Relaxed structures: LaScIn

In LaScIn, every La atom was replaced by Sr, Y or Lu. Each began in the structure of LaScIn, and the atoms and the lattice relaxed within its symmetry.

YScIn (P4/nmm), relaxed in PBEsol:
{"group": "P4/nmm", "origin": 2, "cell": {"a": 4.394, "c": 8.104}, "sites": [["In", "2c", 0.25, 0.25, 0.2582], ["Sc", "2a", 0.25, 0.75, 0], ["Y", "2c", 0.25, 0.25, 0.649]]}

YScIn (P4/nmm), relaxed in r2SCAN+SOC:
{"group": "P4/nmm", "origin": 2, "cell": {"a": 4.442, "c": 8.216}, "sites": [["In", "2c", 0.25, 0.25, 0.2578], ["Sc", "2a", 0.25, 0.75, 0], ["Y", "2c", 0.25, 0.25, 0.6501]]}

LuScIn (P4/nmm), relaxed in PBEsol:
{"group": "P4/nmm", "origin": 2, "cell": {"a": 4.342, "c": 7.952}, "sites": [["In", "2c", 0.25, 0.25, 0.2637], ["Lu", "2c", 0.25, 0.25, 0.6503], ["Sc", "2a", 0.25, 0.75, 0]]}

LuScIn (P4/nmm), relaxed in r2SCAN+SOC:
{"group": "P4/nmm", "origin": 2, "cell": {"a": 4.382, "c": 8.029}, "sites": [["In", "2c", 0.25, 0.25, 0.2641], ["Lu", "2c", 0.25, 0.25, 0.6513], ["Sc", "2a", 0.25, 0.75, 0]]}

LuScIn (P4/nmm), held on the lattice of LaScIn, relaxed in r2SCAN:
{"group": "P4/nmm", "origin": 2, "cell": {"a": 4.835, "c": 7.735}, "sites": [["In", "2c", 0.25, 0.25, 0.2516], ["Lu", "2c", 0.25, 0.25, 0.6631], ["Sc", "2a", 0.25, 0.75, 0]]}

LuScIn (P4/nmm), held on the lattice of LaScIn, relaxed in PBEsol:
{"group": "P4/nmm", "origin": 2, "cell": {"a": 4.685, "c": 7.841}, "sites": [["In", "2c", 0.25, 0.25, 0.2568], ["Lu", "2c", 0.25, 0.25, 0.6607], ["Sc", "2a", 0.25, 0.75, 0]]}

LuScIn (P4/nmm), held on the lattice of LaScIn, relaxed in r2SCAN+SOC:
{"group": "P4/nmm", "origin": 2, "cell": {"a": 4.83, "c": 7.744}, "sites": [["In", "2c", 0.25, 0.25, 0.2521], ["Lu", "2c", 0.25, 0.25, 0.6628], ["Sc", "2a", 0.25, 0.75, 0]]}
